Relaxed structures: LuBO3

In LuBO3, a fraction x of the Lu atoms was replaced by Ti. Every composition used one cell of 10 atoms with 2 of these sites, and the atoms and the lattice relaxed.

TiBO3 (R-3c), spin-polarized, relaxed in PBE (VASP):
{"group": "R-3c", "cell": {"a": 4.702, "c": 14.99}, "sites": [["B", "6a", 0, 0, 0.25], ["O", "18e", 0, 0.2955, 0.75], ["Ti", "6b", 0, 0, 0]]}
